Relaxed structures: PbSnOF2

In PbSnOF2, every F atom was replaced by H, Cl or Br. Each began in the structure of PbSnOF2, and the atoms and the lattice relaxed within its symmetry.

PbSnOH2 (Pmmn), unstable to distortion according to a learned potential, relaxed in PBEsol (VASP):
{"group": "Pmmn", "origin": 2, "cell": {"a": 7.415, "b": 7.654, "c": 5.516}, "sites": [["H", "8g", 0.0517, 0.066, 0.2277], ["O", "2b", 0.25, 0.75, 0.2894], ["O", "2b", 0.25, 0.75, 0.8117], ["Pb", "4e", 0.25, 0.5063, 0.5312], ["Sn", "4f", 0.0115, 0.75, 0.0258]]}
